Relaxed structures: MgZn3O4

A uniaxial stress strained MgZn3O4 along [0001]. Positive strain is tensile. The atoms and the rest of the lattice relaxed, so that the only stress is the imposed one.

MgZn3O4 (P3m1), +0.75% uniaxial strain along [0001], relaxed in r2SCAN (VASP):
{"group": "P3m1", "cell": {"a": 3.242, "c": 10.445}, "sites": [["Mg", "1b", "1/3", "2/3", 0.498], ["O", "1b", "1/3", "2/3", 0.1908], ["O", "1b", "1/3", "2/3", 0.6875], ["O", "1c", "2/3", "1/3", 0.4418], ["O", "1c", "2/3", "1/3", 0.9402], ["Zn", "1b", "1/3", "2/3", 0.0004], ["Zn", "1c", "2/3", "1/3", 0.2518], ["Zn", "1c", "2/3", "1/3", 0.7502]]}

MgZn3O4 (P3m1), +0.75% uniaxial strain along [0001], relaxed in PBEsol (Quantum ESPRESSO):
{"group": "P3m1", "cell": {"a": 3.239, "c": 10.427}, "sites": [["Mg", "1b", "1/3", "2/3", 0.4977], ["O", "1b", "1/3", "2/3", 0.1909], ["O", "1b", "1/3", "2/3", 0.6882], ["O", "1c", "2/3", "1/3", 0.4412], ["O", "1c", "2/3", "1/3", 0.9403], ["Zn", "1b", "1/3", "2/3", 0.0006], ["Zn", "1c", "2/3", "1/3", 0.2516], ["Zn", "1c", "2/3", "1/3", 0.7502]]}

MgZn3O4 (P3m1), +1.5% uniaxial strain along [0001], relaxed in r2SCAN (VASP):
{"group": "P3m1", "cell": {"a": 3.234, "c": 10.522}, "sites": [["Mg", "1b", "1/3", "2/3", 0.4985], ["O", "1b", "1/3", "2/3", 0.1902], ["O", "1b", "1/3", "2/3", 0.687], ["O", "1c", "2/3", "1/3", 0.4412], ["O", "1c", "2/3", "1/3", 0.9396], ["Zn", "1b", "1/3", "2/3", 0.001], ["Zn", "1c", "2/3", "1/3", 0.2523], ["Zn", "1c", "2/3", "1/3", 0.7509]]}

MgZn3O4 (P3m1), +2.25% uniaxial strain along [0001], relaxed in r2SCAN (VASP):
{"group": "P3m1", "cell": {"a": 3.227, "c": 10.6}, "sites": [["Mg", "1b", "1/3", "2/3", 0.4989], ["O", "1b", "1/3", "2/3", 0.1897], ["O", "1b", "1/3", "2/3", 0.6864], ["O", "1c", "2/3", "1/3", 0.4406], ["O", "1c", "2/3", "1/3", 0.939], ["Zn", "1b", "1/3", "2/3", 0.0018], ["Zn", "1c", "2/3", "1/3", 0.2529], ["Zn", "1c", "2/3", "1/3", 0.7513]]}

MgZn3O4 (P3m1), +2.25% uniaxial strain along [0001], relaxed in PBEsol (Quantum ESPRESSO):
{"group": "P3m1", "cell": {"a": 3.224, "c": 10.582}, "sites": [["Mg", "1b", "1/3", "2/3", 0.4987], ["O", "1b", "1/3", "2/3", 0.1896], ["O", "1b", "1/3", "2/3", 0.6871], ["O", "1c", "2/3", "1/3", 0.44], ["O", "1c", "2/3", "1/3", 0.9391], ["Zn", "1b", "1/3", "2/3", 0.0018], ["Zn", "1c", "2/3", "1/3", 0.2528], ["Zn", "1c", "2/3", "1/3", 0.7515]]}

MgZn3O4 (P3m1), +2.25% uniaxial strain along [0001], other dimensions held, relaxed in r2SCAN (VASP):
{"group": "P3m1", "cell": {"a": 3.251, "c": 10.6}, "sites": [["Mg", "1b", "1/3", "2/3", 0.4984], ["O", "1b", "1/3", "2/3", 0.1902], ["O", "1b", "1/3", "2/3", 0.6868], ["O", "1c", "2/3", "1/3", 0.4408], ["O", "1c", "2/3", "1/3", 0.9395], ["Zn", "1b", "1/3", "2/3", 0.0015], ["Zn", "1c", "2/3", "1/3", 0.2523], ["Zn", "1c", "2/3", "1/3", 0.751]]}

MgZn3O4 (P3m1), +2.25% uniaxial strain along [0001], other dimensions held, relaxed in PBEsol (Quantum ESPRESSO):
{"group": "P3m1", "cell": {"a": 3.247, "c": 10.582}, "sites": [["Mg", "1b", "1/3", "2/3", 0.4984], ["O", "1b", "1/3", "2/3", 0.19], ["O", "1b", "1/3", "2/3", 0.6877], ["O", "1c", "2/3", "1/3", 0.4403], ["O", "1c", "2/3", "1/3", 0.9396], ["Zn", "1b", "1/3", "2/3", 0.0012], ["Zn", "1c", "2/3", "1/3", 0.2522], ["Zn", "1c", "2/3", "1/3", 0.7512]]}
